Computed properties of CoCuAl2 (Cmme)

The starting structure is that of IrCuAl2 (Cmme), with Ir replaced by Co.

Quantum ESPRESSO relaxed the cell in PBE, with GBRV 1.5 ultrasoft PBE pseudopotentials, cutoffs of 45 Ry for the orbitals and 360 Ry for the density, and Gaussian smearing of 0.1 eV. A copy was also relaxed with the machine-learned potential MACE-MPA-0.

Computing times, on virtual CPUs of a shared server
Method | k-points | One run
PBE (Quantum ESPRESSO) | 9×9×8 | 2.1 min on 8 CPUs
MACE-MPA-0 | n/a | under 1 s on 1 CPU
One run is the wall time to compute the 8-atom cell from scratch, at fixed geometry with those k-points, plus any analysis of its bands, orbitals and charges, which differs between methods.

The density of states is a broadened average over interpolated bands, and can be 20% or more from the value at the Fermi level itself. The properties listed below are for a state with no moment on Co.

The crystal is orthorhombic (Cmme). Its primitive cell in extended XYZ format, in Å:
8
Lattice="2.5099 -3.9529 0 2.5099 3.9529 0 0 0 5.0421" pbc="T T T"
Al 1.255 0 2.521
Al 3.765 0 2.521
Al 2.51 -1.976 0.91
Al 2.51 1.976 4.132
Co 2.51 1.976 1.632
Co 2.51 -1.976 3.41
Cu 1.255 0 0
Cu 3.765 0 0

At 0 K, MACE-MPA-0 finds no imaginary vibration in a supercell of 64 atoms.

Property | Method and value
Formation energy (eV/atom) | PBE gives −0.382, MACE-MPA-0 gives −0.390
Volume per atom (Å³) | PBE gives 12.51, MACE-MPA-0 gives 12.37
Bulk modulus (GPa) | MACE-MPA-0 gives 153
Density of states at E_F (states/eV per atom) | PBE gives 0.12

It has no band gap in PBE, and the states at the Fermi level are mainly Co d. The force field EAM disagrees on the volume per atom, giving 14.18 Å³.